Computed properties of Sr2HgP2 (Cmc21)

The starting structure is a calculated one from the Open Quantum Materials Database.

Method
The geometry is from r2SCAN (our DFT code, 500 eV cutoff) under symmetry constraints. Values from PBEsol (our DFT code), the machine-learned potential PET-OMAD-S and BEEF-vdW (VASP) follow a separate relaxation.

Computing times, on virtual CPUs of a shared AMD EPYC server
Method | k-points | One run
r2SCAN (our DFT code) | 6×3×6 | 91 s on 1 CPU
r2SCAN (GPAW) | 6×3×6 | not given
PBEsol (our DFT code) | 6×3×6 | 47 s on 1 CPU
BEEF-vdW (VASP) | 6×3×6 | not given
r2SCAN+rVV10 (our DFT code) | 6×3×6 | 44 s on 1 CPU
HSE06 (our DFT code) | 3×2×3 | 89 s on 1 CPU
HSE06 (VASP) | 3×2×3 | not given
PET-OMAD-S | n/a | under 1 s on 1 CPU
One run is the wall time to compute the 10-atom cell from scratch, at fixed geometry with those k-points, plus any analysis of its bands, orbitals and charges, which differs between methods. Semilocal runs correct the energies, forces and stresses of HSE06 (our DFT code) and HSE06 (VASP) for a coarse k-mesh, and a single run's time leaves them out.

The formation energy's elemental references include orthorhombic P. BEEF-vdW is a GGA with nonlocal correlation for dispersion forces, fitted with surface chemistry in mind.

Structure
{"space_group": "Cmc21 (No. 36)", "abc_angstrom": [4.341, 16.603, 7.496], "angles": [90, 90, 90], "sites": [["P", "4a", 0, 0.1752, 0.7516], ["P", "4a", 0, 0.5633, 0.2972], ["Sr", "4a", 0, 0.0347, 0.0017], ["Sr", "4a", 0, 0.2029, 0.3484], ["Hg", "4a", 0, 0.4014, 0.1568]]}

Properties
Property | Method and value
Formation energy (eV/atom) | r2SCAN gives −1.005, PBEsol gives −0.894, PET-OMAD-S gives −0.890, BEEF-vdW gives −0.811
Bulk modulus (GPa) | PBEsol gives 49, PET-OMAD-S gives 45, BEEF-vdW gives 41
Shear modulus (GPa) | PBEsol gives 29, PET-OMAD-S gives 28, BEEF-vdW gives 24

Stability
At 0 K, PBEsol finds no imaginary vibration at the zone centre.